Computed properties of Ru3Ga2Sb2 (C2/m)

Ru3Ga2Sb2 was derived from Ni3Ga2Sb2 (C2/m; itself made from Ni3Sn4 by substitution) by replacing Ni by Ru.

VASP relaxed the cell in PBE, with PBE PAW potentials (Ga_d, Ru_pv, Sb), a 450 eV cutoff, Gaussian smearing of 0.1 eV. A copy was also relaxed with the machine-learned potential PET-OMat-S.

Computing times, on virtual CPUs of a shared server
Method | k-points | One run
PBE (VASP) | 10×10×7 | 3.1 min on 6 CPUs
PET-OMat-S | n/a | under 1 s on 1 CPU
One run is the wall time to compute the 7-atom cell from scratch, at fixed geometry with those k-points, plus any analysis of its bands, orbitals and charges, which differs between methods.

The density of states is a broadened average over interpolated bands, and can be 20% or more from the value at the Fermi level itself.

Method | Formation energy (eV/atom) | Volume per atom (Å³) | Bulk modulus (GPa) | Density of states at E_F (states/eV per atom)
PBE | −0.089 | 19.07 | n/a | 0.63
PET-OMat-S | −0.075 | 19.14 | 101 | n/a

It has no band gap in PBE, and the states at the Fermi level are mainly Ru d.

At 0 K, PET-OMat-S finds no imaginary vibration in a supercell of 56 atoms.

Monoclinic, C2/m (No. 12), with a = 12.604 Å, b = 4.072 Å, c = 5.515 Å, β = 109.4°
Ru 2a (0, 0, 0), 4i (0.2295, 0, 0.330)
Ga 4i (0.5877, 0, 0.254)
Sb 4i (0.1609, 0, 0.801)